Relaxed structures: NiSbTe

In NiSbTe, every Sb atom was replaced by P, As, Nb or W. Each began in the structure of NiSbTe, and the atoms and the lattice relaxed within its symmetry.

NiSbTe (P3m1), relaxed in BEEF-vdW (VASP):
{"group": "P3m1", "cell": {"a": 3.945, "c": 5.326}, "sites": [["Ni", "1a", 0, 0, 0.0003], ["Sb", "1b", "1/3", "2/3", 0.236], ["Te", "1c", "2/3", "1/3", 0.7708]]}

NiSbTe (P3m1), relaxed in LDA (Quantum ESPRESSO):
{"group": "P3m1", "cell": {"a": 3.818, "c": 5.026}, "sites": [["Ni", "1a", 0, 0, 0.0022], ["Sb", "1b", "1/3", "2/3", 0.2509], ["Te", "1c", "2/3", "1/3", 0.754]]}

NiSbTe (P3m1), relaxed in r2SCAN+rVV10 (our DFT code):
{"group": "P3m1", "cell": {"a": 3.868, "c": 5.158}, "sites": [["Ni", "1a", 0, 0, 0.0007], ["Sb", "1b", "1/3", "2/3", 0.2423], ["Te", "1c", "2/3", "1/3", 0.7641]]}

NiSbTe (P3m1), relaxed in optB88-vdW (SIESTA):
{"group": "P3m1", "cell": {"a": 3.925, "c": 5.334}, "sites": [["Ni", "1a", 0, 0, 0.0019], ["Sb", "1b", "1/3", "2/3", 0.2467], ["Te", "1c", "2/3", "1/3", 0.7586]]}

NiPTe (P3m1), relaxed in BEEF-vdW (VASP):
{"group": "P3m1", "cell": {"a": 3.711, "c": 4.85}, "sites": [["Ni", "1a", 0, 0, 0.0399], ["P", "1b", "1/3", "2/3", 0.2183], ["Te", "1c", "2/3", "1/3", 0.7488]]}

NiPTe (P3m1), relaxed in LDA (Quantum ESPRESSO):
{"group": "P3m1", "cell": {"a": 3.596, "c": 4.588}, "sites": [["Ni", "1a", 0, 0, 0.0436], ["P", "1b", "1/3", "2/3", 0.2365], ["Te", "1c", "2/3", "1/3", 0.727]]}

NiAsTe (P3m1), relaxed in BEEF-vdW (VASP):
{"group": "P3m1", "cell": {"a": 3.809, "c": 5.057}, "sites": [["As", "1b", "1/3", "2/3", 0.2258], ["Ni", "1a", 0, 0, 0.0212], ["Te", "1c", "2/3", "1/3", 0.7601]]}

NiAsTe (P3m1), relaxed in LDA (Quantum ESPRESSO):
{"group": "P3m1", "cell": {"a": 3.682, "c": 4.764}, "sites": [["As", "1b", "1/3", "2/3", 0.2433], ["Ni", "1a", 0, 0, 0.0246], ["Te", "1c", "2/3", "1/3", 0.7392]]}

NiAsTe (P3m1), relaxed in r2SCAN+rVV10 (our DFT code):
{"group": "P3m1", "cell": {"a": 3.734, "c": 4.885}, "sites": [["As", "1b", "1/3", "2/3", 0.233], ["Ni", "1a", 0, 0, 0.0216], ["Te", "1c", "2/3", "1/3", 0.7525]]}

NiNbTe (P3m1), unstable to distortion according to a learned potential, relaxed in BEEF-vdW (VASP):
{"group": "P3m1", "cell": {"a": 4.124, "c": 3.775}, "sites": [["Nb", "1b", "1/3", "2/3", 0.235], ["Ni", "1a", 0, 0, 0.0492], ["Te", "1c", "2/3", "1/3", 0.7229]]}

NiNbTe (P3m1), unstable to distortion according to a learned potential, relaxed in LDA (Quantum ESPRESSO):
{"group": "P3m1", "cell": {"a": 4.009, "c": 3.758}, "sites": [["Nb", "1b", "1/3", "2/3", 0.2344], ["Ni", "1a", 0, 0, 0.0516], ["Te", "1c", "2/3", "1/3", 0.721]]}

NiNbTe (P3m1), unstable to distortion according to a learned potential, relaxed in r2SCAN+rVV10 (our DFT code):
{"group": "P3m1", "cell": {"a": 3.997, "c": 3.936}, "sites": [["Nb", "1b", "1/3", "2/3", 0.2397], ["Ni", "1a", 0, 0, 0.0424], ["Te", "1c", "2/3", "1/3", 0.725]]}

NiWTe (P3m1), unstable to distortion according to a learned potential, relaxed in BEEF-vdW (VASP):
{"group": "P3m1", "cell": {"a": 3.159, "c": 6.109}, "sites": [["Ni", "1a", 0, 0, 0.0198], ["Te", "1c", "2/3", "1/3", 0.6644], ["W", "1b", "1/3", "2/3", 0.323]]}

NiWTe (P3m1), unstable to distortion according to a learned potential, relaxed in LDA (Quantum ESPRESSO):
{"group": "P3m1", "cell": {"a": 3.1, "c": 5.938}, "sites": [["Ni", "1a", 0, 0, 0.0174], ["Te", "1c", "2/3", "1/3", 0.673], ["W", "1b", "1/3", "2/3", 0.3167]]}

NiWTe (P3m1), unstable to distortion according to a learned potential, relaxed in r2SCAN+rVV10 (our DFT code):
{"group": "P3m1", "cell": {"a": 3.138, "c": 5.939}, "sites": [["Ni", "1a", 0, 0, 0.0169], ["Te", "1c", "2/3", "1/3", 0.6689], ["W", "1b", "1/3", "2/3", 0.3213]]}

NiWTe (P3m1), unstable to distortion according to a learned potential, relaxed in optB88-vdW (SIESTA):
{"group": "P3m1", "cell": {"a": 3.226, "c": 6.045}, "sites": [["Ni", "1a", 0, 0, 0.03], ["Te", "1c", "2/3", "1/3", 0.6627], ["W", "1b", "1/3", "2/3", 0.3144]]}

NiNbTe (P3m1), held on the lattice of NiSbTe, spin-polarized, relaxed in rVV10 (our DFT code):
{"group": "P3m1", "cell": {"a": 3.946, "c": 5.285}, "sites": [["Nb", "1b", "1/3", "2/3", 0.201], ["Ni", "1a", 0, 0, 0.0294], ["Te", "1c", "2/3", "1/3", 0.7767]]}

NiNbTe (P3m1), held on the lattice of NiSbTe, spin-polarized, relaxed in BEEF-vdW (VASP):
{"group": "P3m1", "cell": {"a": 3.945, "c": 5.324}, "sites": [["Nb", "1b", "1/3", "2/3", 0.1926], ["Ni", "1a", 0, 0, 0.0264], ["Te", "1c", "2/3", "1/3", 0.7881]]}

NiNbTe (P3m1), held on the lattice of NiSbTe, spin-polarized, relaxed in LDA (Quantum ESPRESSO) (doubtful):
{"group": "P3m1", "cell": {"a": 3.818, "c": 5.026}, "sites": [["Nb", "1b", "1/3", "2/3", 0.2191], ["Ni", "1a", 0, 0, 0.0297], ["Te", "1c", "2/3", "1/3", 0.7583]]}

NiNbTe (P3m1), held on the lattice of NiSbTe, spin-polarized, relaxed in r2SCAN+rVV10 (our DFT code):
{"group": "P3m1", "cell": {"a": 3.869, "c": 5.156}, "sites": [["Nb", "1b", "1/3", "2/3", 0.2055], ["Ni", "1a", 0, 0, 0.0237], ["Te", "1c", "2/3", "1/3", 0.7779]]}
